Computed properties of Na2CdSe2 (Ibam)

This crystal was derived from Na2ZnSe2 (Ibam) by replacing Zn by Cd.

PBEsol: plane-wave DFT (VASP), gave the structure
PBE0@PBE: hybrid DFT (GPAW), at the PBEsol geometry
PET-OMat-S+D3(BJ): machine-learned potential, relaxed for itself
mBJ: DFT with a model potential (VASP), at the PBEsol geometry

Computing times, on virtual CPUs of a shared Intel Xeon server
Method | k-points | One run
PBEsol (VASP) | 6×6×6 | not given
mBJ (VASP) | 6×6×6 | not given
PBE0@PBE (GPAW) | 3×3×3 | 2.2 min on 4 CPUs
PET-OMat-S+D3(BJ) | n/a | under 1 s on 1 CPU
One run is the wall time to compute the 10-atom cell from scratch, at fixed geometry with those k-points, plus any analysis of its bands, orbitals and charges, which differs between methods.

A machine-learned potential finds that this structure, once disturbed, distorts and gains at least 5 meV per atom.

The crystal is orthorhombic (Ibam). Its primitive cell in extended XYZ format, in Å:
10
Lattice="-3.5515 5.6951 3.1831 3.5515 -5.6951 3.1831 3.5515 5.6951 -3.1831" pbc="T T T"
Na 2.531 1.543 0
Na 1.02 4.152 3.183
Na 2.531 -1.543 3.183
Na 1.02 7.238 0
Cd 0 0 1.592
Cd 0 0 4.775
Se 1.653 1.36 3.183
Se 1.898 4.335 0
Se -1.898 4.335 3.183
Se 5.45 1.36 0

Property | Method and value
Band gap (eV) | PBEsol gives 1.26, PBE0@PBE gives 2.80, mBJ gives 2.90
Formation energy (eV/atom) | PBEsol gives −0.846, PET-OMat-S+D3(BJ) gives −0.879
Volume per atom (Å³) | PBEsol gives 25.75, PET-OMat-S+D3(BJ) gives 25.26
Bulk modulus (GPa) | PBEsol gives 25, PET-OMat-S+D3(BJ) gives 27
Harmonic-mean electron mass (m_e) | PBEsol gives 0.167, mBJ gives 0.323
Harmonic-mean hole mass (m_e) | PBEsol gives 0.43, mBJ gives 0.84
Shear modulus (GPa) | PBEsol gives 10, PET-OMat-S+D3(BJ) gives 11

In PBEsol the gap is direct; the valence edge is mainly Se p; the conduction edge is mainly Se s and Na s.

At 0 K, PBEsol finds no imaginary vibration at the zone centre.